Crystal record: TaNbN2 (I41/amd)

TaNbN2 was derived from TiNbN2 (I41/amd) by replacing Ti by Ta.

How was it computed?
PBEsol: plane-wave DFT (VASP), gave the structure
MACE-MPA-0: machine-learned potential, relaxed for itself

Computing times, on virtual CPUs of a shared server
Method | k-points | One run
PBEsol (VASP) | 11×11×11 | 2.4 min on 2 CPUs
r2SCAN (VASP) | 11×11×11 | 5.9 min on 4 CPUs
MACE-MPA-0 | n/a | under 1 s on 1 CPU
One run is the wall time to compute the 8-atom cell from scratch, at fixed geometry with those k-points, plus any analysis of its bands, orbitals and charges, which differs between methods.

A machine-learned potential finds that this structure, once disturbed, distorts and gains at least 102 meV per atom. The density of states is a broadened average over interpolated bands, and can be 20% or more from the value at the Fermi level itself.

Where are the atoms?
The crystal is tetragonal (I41/amd). Its primitive cell in POSCAR format:
TaNbN2
1.0
-2.19 2.19 4.3766
2.19 -2.19 4.3766
2.19 2.19 -4.3766
N Ta Nb
4 2 2
Direct
0.7514 0.7514 0
0.9986 0.4986 0.5
0.5014 0.0014 0.5
0.2486 0.2486 0
0 0 0
0.75 0.25 0.5
0.25 0.75 0.5
0.5 0.5 0

What is known of its stability?
At 0 K, MACE-MPA-0 finds it unstable, with imaginary vibration at the zone centre (down to 191i cm⁻¹).

What does the calculation predict?
Property | PBEsol | MACE-MPA-0
Formation energy (eV/atom) | −1.148 | −0.922
Volume per atom (Å³) | 10.49 | 11.06
Density of states at E_F (states/eV per atom) | 0.42 | n/a

It has no band gap in PBEsol, and the states at the Fermi level are mainly Nb d and Ta d.